Relaxed structures: ZrMoS2Te2

Sheets with different numbers of (100) layers were taken from layered ZrMoS2Te2, stacked as in the bulk. Indices refer to the conventional cell of the ordered crystal (Cm). Each sheet stands free in vacuum, and its atoms and in-plane lattice relaxed.

ZrMoS2Te2 (Cm), relaxed in rVV10:
{"group": "Cm", "cell": {"a": 13.302, "b": 3.559, "c": 6.259, "beta": 99.65}, "sites": [["Mo", "2a", 0.4934, 0.5, 0.9948], ["S", "2a", 0.3742, 0.5, 0.2663], ["S", "2a", 0.3803, 0, 0.8102], ["Te", "2a", 0.1373, 0.5, 0.891], ["Te", "2a", 0.1385, 0, 0.3802], ["Zr", "2a", 0.4783, 0, 0.4914]]}

A sheet of ZrMoS2Te2 (Cm), 1 layer, relaxed in r2SCAN+D3(BJ):
6
Lattice="6.1687 0 0 0 3.5263 0 0 0 16.4664" pbc="T T F"
Te 4.141 0 6.524
Te 0.967 1.763 6.55
Mo 0.016 0 8.401
Zr 3.107 1.763 8.593
S 0.896 1.763 9.849
S 4.239 0 9.952

A sheet of ZrMoS2Te2 (Cm), 1 layer, relaxed in rVV10:
6
Lattice="6.2325 0 0 0 3.5657 0 0 0 16.4664" pbc="T T F"
Te 4.184 0 6.487
Te 0.987 1.783 6.521
Mo 0.011 0 8.412
Zr 3.145 1.783 8.602
S 0.912 1.783 9.867
S 4.265 0 9.982

A sheet of ZrMoS2Te2 (Cm), 2 layers, relaxed in r2SCAN+D3(BJ):
12
Lattice="6.169 0 0 0 3.5206 0 0 0 23.0244" pbc="T T F"
Te 4.156 0 6.524
Te 0.971 1.76 6.577
Mo 0.009 0 8.429
Zr 3.13 1.76 8.581
S 0.918 1.76 9.863
S 4.242 0 9.964
Te 6.03 0 13.081
Te 3.017 1.76 13.085
Mo 5.088 1.76 14.929
Zr 1.981 0 15.158
S 5.95 0 16.4
S 3.148 1.76 16.497

A sheet of ZrMoS2Te2 (Cm), 2 layers, relaxed in rVV10:
12
Lattice="6.2458 0 0 0 3.5603 0 0 0 23.0244" pbc="T T F"
Te 4.215 0 6.473
Te 1.003 1.78 6.525
Mo 0.022 0 8.414
Zr 3.172 1.78 8.571
S 0.947 1.78 9.87
S 4.3 0 9.966
Te 6.104 0 13.068
Te 3.041 1.78 13.071
Mo 5.139 1.78 14.956
Zr 1.992 0 15.191
S 6.019 0 16.443
S 3.166 1.78 16.54
